Relaxed structures: GeSi3O8

Hydrostatic pressure was applied to GeSi3O8. The atoms and the lattice relaxed at each pressure.

GeSi3O8 (C2/m), at 2 GPa, relaxed in PBEsol (VASP):
{"group": "C2/m", "cell": {"a": 8.462, "b": 5.466, "c": 4.243, "beta": 90.43}, "sites": [["Ge", "2c", 0, 0, 0.5], ["O", "4i", 0.1536, 0, 0.1787], ["O", "4i", 0.1553, 0.5, 0.1994], ["O", "8j", 0.0995, 0.2617, 0.6982], ["Si", "2d", 0, 0.5, 0.5], ["Si", "4e", 0.25, 0.25, 0]]}

GeSi3O8 (C2/m), at 4 GPa, relaxed in PBEsol (VASP):
{"group": "C2/m", "cell": {"a": 8.438, "b": 5.459, "c": 4.232, "beta": 90.42}, "sites": [["Ge", "2c", 0, 0, 0.5], ["O", "4i", 0.1534, 0, 0.1789], ["O", "4i", 0.1552, 0.5, 0.1997], ["O", "8j", 0.0997, 0.2618, 0.6984], ["Si", "2d", 0, 0.5, 0.5], ["Si", "4e", 0.25, 0.25, 0]]}

GeSi3O8 (C2/m), at 6 GPa, relaxed in PBEsol (VASP):
{"group": "C2/m", "cell": {"a": 8.415, "b": 5.451, "c": 4.221, "beta": 90.41}, "sites": [["Ge", "2c", 0, 0, 0.5], ["O", "4i", 0.1532, 0, 0.1789], ["O", "4i", 0.155, 0.5, 0.1999], ["O", "8j", 0.0998, 0.2618, 0.6985], ["Si", "2d", 0, 0.5, 0.5], ["Si", "4e", 0.25, 0.25, 0]]}
